Relaxed structures: Ca2SiO4

Biaxial strain was applied to Ca2SiO4 in the (010) plane. Positive strain is tensile. The atoms and the rest of the lattice relaxed, so that the only stress is the imposed one.

Ca2SiO4 (Pnma), -1.2% biaxial strain in the (010) plane, relaxed in PBEsol (VASP):
{"group": "Pnma", "cell": {"a": 11.063, "b": 6.8, "c": 5.01}, "sites": [["Ca", "4a", 0, 0, 0], ["Ca", "4c", 0.2193, 0.75, 0.4871], ["O", "4c", 0.0408, 0.75, 0.706], ["O", "4c", 0.0918, 0.25, 0.7528], ["O", "8d", 0.1641, 0.0554, 0.2964], ["Si", "4c", 0.0969, 0.25, 0.4272]]}

Ca2SiO4 (Pnma), +1.2% biaxial strain in the (010) plane, relaxed in PBEsol (VASP):
{"group": "Pnma", "cell": {"a": 11.332, "b": 6.658, "c": 5.132}, "sites": [["Ca", "4a", 0, 0, 0], ["Ca", "4c", 0.2198, 0.75, 0.4946], ["O", "4c", 0.0393, 0.75, 0.7017], ["O", "4c", 0.0937, 0.25, 0.7474], ["O", "8d", 0.1613, 0.0523, 0.2947], ["Si", "4c", 0.0958, 0.25, 0.4277]]}

Ca2SiO4 (Pnma), +2.4% biaxial strain in the (010) plane, relaxed in PBEsol (VASP):
{"group": "Pnma", "cell": {"a": 11.466, "b": 6.595, "c": 5.193}, "sites": [["Ca", "4a", 0, 0, 0], ["Ca", "4c", 0.2198, 0.75, 0.4976], ["O", "4c", 0.0388, 0.75, 0.7005], ["O", "4c", 0.094, 0.25, 0.7442], ["O", "8d", 0.1599, 0.0509, 0.2937], ["Si", "4c", 0.095, 0.25, 0.4275]]}

Ca2SiO4 (Pnma), +2.4% biaxial strain in the (010) plane, other dimensions held, relaxed in PBEsol (VASP):
{"group": "Pnma", "cell": {"a": 11.466, "b": 6.727, "c": 5.193}, "sites": [["Ca", "4a", 0, 0, 0], ["Ca", "4c", 0.2194, 0.75, 0.4967], ["O", "4c", 0.0388, 0.75, 0.703], ["O", "4c", 0.0928, 0.25, 0.7441], ["O", "8d", 0.1601, 0.0537, 0.2953], ["Si", "4c", 0.0949, 0.25, 0.4268]]}
